Relaxed structures: Si3N4

In Si3N4, one Si atom in 12 (site 2 of 2) was replaced by B or Sb. All runs used one cell of 28 atoms, in which the atoms and the lattice relaxed.

B substituting for Si (site 2 of 2) in Si3N4 (P31c), 1 in 12, spin-polarized, relaxed in PBE (VASP):
28
Lattice="-0.0125 -0.0029 5.5818 7.7426 0.0078 -0.0171 -3.8645 6.7275 0.005" pbc="T T T"
N 0.002 4.509 0.739
Si 1.331 3.454 1.083
Si -1.556 3.79 1.061
Si 0.255 6.215 1.071
N -1.193 2.074 1.205
N 2.625 4.609 1.315
N -1.418 6.714 1.309
N 1.118 2.631 2.615
N -2.128 4.364 2.626
N 1.022 6.433 2.628
Si -0.355 1.684 2.72
Si 2.535 5.605 2.729
Si -2.191 6.108 2.741
N -3.848 6.693 2.742
N 3.86 2.255 3.552
Si 4.128 0.579 3.918
Si 2.285 2.899 3.877
Si 5.239 3.252 3.896
N 2.461 0.028 4.125
N 6.471 2.029 4.148
N 2.629 4.592 4.105
N 4.985 0.369 5.428
N 1.682 2.328 5.407
N 5.01 4.147 5.387
N 7.637 0.086 5.502
Si 1.576 0.603 5.519
B 6.4 1.127 5.487
Si 3.525 5.068 5.51

Sb substituting for Si (site 2 of 2) in Si3N4 (P31c), 1 in 12, spin-polarized, relaxed in PBE (VASP):
28
Lattice="0.0225 0.048 5.687 8.0576 0.0083 0.031 -4.0217 6.846 0.0418" pbc="T T T"
Sb 6.64 0.969 0.192
N 0.007 4.552 0.884
Si 1.418 3.532 1.154
Si -1.62 3.98 1.2
Si 0.154 6.246 1.167
N 2.72 4.737 1.339
N -1.489 6.784 1.374
N -1.206 2.364 1.579
N 1.276 2.715 2.725
N -2.311 4.566 2.725
N 1.066 6.565 2.67
N 8.024 0.092 2.767
Si 2.666 5.764 2.79
Si -2.398 6.312 2.798
Si -0.247 1.837 2.897
N 4.071 2.349 3.648
Si 4.193 0.617 3.864
Si 2.469 3 3.986
Si 5.466 3.362 4.013
N 2.526 0.153 4.062
N -1.25 2.254 4.231
N 2.857 4.716 4.198
N 4.778 0.311 5.447
N 1.812 2.413 5.545
Si 1.816 0.631 5.586
N 5.271 4.105 5.608
N -3.729 6.701 5.558
Si 3.814 5.073 5.656
